Relaxed structures: TlPdF3

In TlPdF3, a fraction x of the Tl atoms was replaced by In. Every composition used one cell of 10 atoms with 2 of these sites, and the atoms and the lattice relaxed.

TlPdF3 (Pm-3m), relaxed in MS0 (VASP):
{"group": "Pm-3m", "cell": {"a": 4.289}, "sites": [["F", "3c", 0, 0.5, 0.5], ["Pd", "1b", 0.5, 0.5, 0.5], ["Tl", "1a", 0, 0, 0]]}

TlPdF3 (Pm-3m), relaxed in LDA (SIESTA):
{"group": "Pm-3m", "cell": {"a": 4.179}, "sites": [["F", "3c", 0, 0.5, 0.5], ["Pd", "1b", 0.5, 0.5, 0.5], ["Tl", "1a", 0, 0, 0]]}

TlInPd2F6 (Fm-3m), relaxed in PBEsol (our DFT code):
{"group": "Fm-3m", "cell": {"a": 8.502}, "sites": [["F", "24d", 0, 0.25, 0.25], ["In", "4a", 0, 0, 0], ["Pd", "8c", 0.25, 0.25, 0.25], ["Tl", "4b", 0, 0, 0.5]]}

TlInPd2F6 (Fm-3m), relaxed in MS0 (VASP):
{"group": "Fm-3m", "cell": {"a": 8.575}, "sites": [["F", "24d", 0, 0.25, 0.25], ["In", "4a", 0, 0, 0], ["Pd", "8c", 0.25, 0.25, 0.25], ["Tl", "4b", 0, 0, 0.5]]}

TlInPd2F6 (Fm-3m), relaxed in HSE06 (our DFT code):
{"group": "Fm-3m", "cell": {"a": 8.588}, "sites": [["F", "24d", 0, 0.25, 0.25], ["In", "4a", 0, 0, 0], ["Pd", "8c", 0.25, 0.25, 0.25], ["Tl", "4b", 0, 0, 0.5]]}

TlInPd2F6 (Fm-3m), relaxed in LDA (SIESTA):
{"group": "Fm-3m", "cell": {"a": 8.358}, "sites": [["F", "24d", 0, 0.25, 0.25], ["In", "4a", 0, 0, 0], ["Pd", "8c", 0.25, 0.25, 0.25], ["Tl", "4b", 0, 0, 0.5]]}

InPdF3 (Pm-3m), relaxed in r2SCAN (our DFT code):
{"group": "Pm-3m", "cell": {"a": 4.272}, "sites": [["F", "3c", 0, 0.5, 0.5], ["In", "1a", 0, 0, 0], ["Pd", "1b", 0.5, 0.5, 0.5]]}

InPdF3 (Pm-3m), relaxed in PBEsol (our DFT code):
{"group": "Pm-3m", "cell": {"a": 4.249}, "sites": [["F", "3c", 0, 0.5, 0.5], ["In", "1a", 0, 0, 0], ["Pd", "1b", 0.5, 0.5, 0.5]]}

InPdF3 (Pm-3m), relaxed in HSE06 (our DFT code):
{"group": "Pm-3m", "cell": {"a": 4.292}, "sites": [["F", "3c", 0, 0.5, 0.5], ["In", "1a", 0, 0, 0], ["Pd", "1b", 0.5, 0.5, 0.5]]}

InPdF3 (Pm-3m), relaxed in LDA (SIESTA):
{"group": "Pm-3m", "cell": {"a": 4.179}, "sites": [["F", "3c", 0, 0.5, 0.5], ["In", "1a", 0, 0, 0], ["Pd", "1b", 0.5, 0.5, 0.5]]}
